Ca4SnSiO8 (Cmmm)

This crystal was modelled from Ca2SiO4 (I4/mmm) by replacing 50% of the Si by Ge in an ordered pattern, then replacing Ge by Sn.

How was it computed?
The geometry is from HSE06 (VASP, 520 eV cutoff) under symmetry constraints. Values from r2SCAN (VASP) and the machine-learned potential SevenNet-0 follow a separate relaxation.

Computing times, on virtual CPUs of a shared Intel Xeon server
Method | k-points | One run
HSE06 (VASP) | 3×3×3 | 11 min on 16 CPUs
r2SCAN (VASP) | 6×5×6 | 2.8 min on 4 CPUs
r2SCAN+rVV10 (VASP) | 6×5×6 | 7.6 min on 2 CPUs
mBEEF (VASP) | 6×5×6 | 3.3 min on 4 CPUs
B3LYP (VASP) | 3×3×3 | 5.5 min on 16 CPUs
HSE06+BSE (VASP) | 5×4×5 | 20 min on 16 CPUs
SevenNet-0 | n/a | under 1 s on 1 CPU
One run is the wall time to compute the 14-atom cell from scratch, at fixed geometry with those k-points, plus any analysis of its bands, orbitals and charges, which differs between methods. Semilocal runs correct the energies, forces and stresses of HSE06 (VASP) for a coarse k-mesh, and a single run's time leaves them out. The time of a method with +BSE in its name includes its semilocal bands and screening, but not the run whose gap it borrows.

A machine-learned potential finds that this structure, once disturbed, distorts and gains at least 19 meV per atom. The HSE06 k-mesh is coarse, which can put its gap about 0.05 eV off.

Where are the atoms?
The crystal is orthorhombic (Cmmm). Its primitive cell in extended XYZ format, in Å:
14
Lattice="3.7729 3.7729 0 3.7582 -3.7582 0 -1.8865 -1.8865 -5.9331" pbc="T T T"
O 3.767 1.768 0
O 3.764 -1.753 0
O 5.526 0.009 0
O 2.005 0.006 0
O 1.886 1.886 -3.919
O 1.879 -1.879 -4.087
O 3.766 0.007 -1.846
O 0 0 -2.014
Sn 0 0 0
Si 3.766 0.007 0
Ca 1.886 1.886 -1.705
Ca 1.879 -1.879 -1.794
Ca 3.766 0.007 -4.139
Ca 0 0 -4.228

What does the calculation predict?
Property | HSE06 | r2SCAN | SevenNet-0
Band gap (eV) | 5.34 | 4.36 | n/a
Formation energy (eV/atom) | −2.723 | −2.907 | −2.647
Volume per atom (Å³) | 12.02 | 12.06 | 12.37
Harmonic-mean electron mass (m_e) | n/a | 0.433 | n/a

In HSE06 the gap is nearly direct; the conduction edge is mainly O s and Sn s. Excitons were added by the Bethe-Salpeter equation (HSE06+BSE, in VASP), on PBEsol bands moved rigidly to the gap of HSE06. The equation's k-mesh and limited bands can put its refractive index 5% off, or 10% near the absorption edge. HSE06's gap is often 1 to 3 eV too narrow in a wide-gap crystal, and about 1 eV in a thin film, which puts the excitons too low by as much, and an index up to 15% too high. In HSE06+BSE, the mean refractive index at 589 nm is 1.98.

What is known of its stability?
At 0 K, PBEsol in the program VASP finds it unstable, with imaginary vibration at the zone centre (down to 146i cm⁻¹).